CdHg3Tl4Cl4 (I-42m)

This crystal was built from HgTlCl (P21/m) by replacing 25% of the Hg by Cd in an ordered pattern.

The geometry is from r2SCAN (500 eV cutoff) under symmetry constraints. Values from the hybrid HSE06, PBEsol and the machine-learned potential PET-OMat-S follow a separate relaxation.

Computing times, on virtual CPUs of a shared Intel Xeon server
Method | k-points | One run
r2SCAN | 5×5×5 | 3.2 min on 1 CPU
PBEsol | 5×5×5 | 2.3 min on 1 CPU
r2SCAN+SOC | 5×5×5 | 3.6 min on 4 CPUs
HSE06 | 5×5×5 | 2.7 min on 8 CPUs
HSE12 | 5×5×5 | 3 min on 8 CPUs
PET-OMat-S | n/a | under 1 s on 1 CPU
One run is the wall time to compute the 12-atom cell from scratch, at fixed geometry with those k-points, plus any analysis of its bands, orbitals and charges, which differs between methods.

HSE06 tends to make a metal's bands too wide and its moments too large, so a GGA is often nearer to measurement. The density of states is a broadened average over interpolated bands, and can be 20% or more from the value at the Fermi level itself.

data_CdHg3Tl4Cl4
_symmetry_space_group_name_H-M 'I-42m'
_symmetry_Int_Tables_number 121
_cell_length_a 6.191
_cell_length_b 6.191
_cell_length_c 18.678
_cell_angle_alpha 90
_cell_angle_beta 90
_cell_angle_gamma 90
loop_
_atom_site_label
_atom_site_fract_x
_atom_site_fract_y
_atom_site_fract_z
Cl1 0.2523 0.2523 0.1827
Cd1 0 0 0.5
Hg1 0 0 0
Hg2 0 0.5 0
Tl1 0.2523 0.2523 0.3433

At 0 K, r2SCAN finds no imaginary vibration at the zone centre, though PET-OMat-S finds it unstable, with imaginary vibration at the zone centre (down to 61i cm⁻¹).

Formation energy (eV/atom): r2SCAN gives −0.728, HSE06 gives −0.651, PBEsol gives −0.585, PET-OMat-S gives −0.732
Volume per atom (Å³): r2SCAN gives 29.82, HSE06 gives 31.80, PBEsol gives 27.95, PET-OMat-S gives 32.71
Density of states within 0.4 eV of E_F (states/eV per atom): r2SCAN gives 0.08, HSE06 gives 0.08, PBEsol gives 0.08

It has no band gap in r2SCAN. It has none in HSE06 or HSE12 either.